Relaxed structures: Y2CoAgBi2

In Y2CoAgBi2, one Y atom in 8 (next to 1 Co) was replaced by Zr, La or Hf. All runs used one cell of 24 atoms, in which the atoms and the lattice relaxed.

Zr substituting for Y (next to 1 Co) in Y2CoAgBi2 (R3m), 1 in 8, relaxed in PBEsol (VASP):
{"group": "R3m", "cell": {"a": 9.266, "c": 22.631}, "sites": [["Ag", "3a", 0, 0, 0.1246], ["Ag", "9b", 0.1706, 0.3413, 0.4565], ["Bi", "3a", 0, 0, 0.5047], ["Bi", "3a", 0, 0, 0.9939], ["Bi", "9b", 0.0009, 0.5005, 0.5061], ["Bi", "9b", 0.0017, 0.5008, 0.994], ["Co", "3a", 0, 0, 0.6357], ["Co", "9b", 0.0005, 0.5003, 0.6277], ["Y", "3a", 0, 0, 0.2554], ["Y", "9b", 0.0008, 0.5004, 0.7423], ["Y", "9b", 0.1669, 0.3338, 0.5891], ["Zr", "3a", 0, 0, 0.7387]]}

La substituting for Y (next to 1 Co) in Y2CoAgBi2 (R3m), 1 in 8, relaxed in PBEsol (VASP):
{"group": "R3m", "cell": {"a": 9.334, "c": 22.762}, "sites": [["Ag", "3a", 0, 0, 0.1239], ["Ag", "9b", 0.0069, 0.5035, 0.1253], ["Bi", "3a", 0, 0, 0.5077], ["Bi", "3a", 0, 0, 0.9933], ["Bi", "9b", 0.0056, 0.5028, 0.9927], ["Bi", "9b", 0.1673, 0.3346, 0.8397], ["Co", "3a", 0, 0, 0.6305], ["Co", "9b", 0.0002, 0.5001, 0.6274], ["La", "3a", 0, 0, 0.7421], ["Y", "3a", 0, 0, 0.254], ["Y", "9b", 0.0006, 0.5003, 0.7416], ["Y", "9b", 0.1667, 0.3334, 0.5895]]}

Hf substituting for Y (next to 1 Co) in Y2CoAgBi2 (R3m), 1 in 8, relaxed in PBEsol (VASP):
{"group": "R3m", "cell": {"a": 9.258, "c": 22.641}, "sites": [["Ag", "3a", 0, 0, 0.1246], ["Ag", "9b", 0.1724, 0.3448, 0.4561], ["Bi", "3a", 0, 0, 0.5042], ["Bi", "3a", 0, 0, 0.994], ["Bi", "9b", 0.0002, 0.5001, 0.5064], ["Bi", "9b", 0.0004, 0.5002, 0.994], ["Co", "3a", 0, 0, 0.635], ["Co", "9b", 0.0008, 0.5004, 0.6279], ["Hf", "3a", 0, 0, 0.7387], ["Y", "3a", 0, 0, 0.256], ["Y", "9b", 0.0001, 0.5001, 0.7425], ["Y", "9b", 0.1669, 0.3338, 0.5889]]}
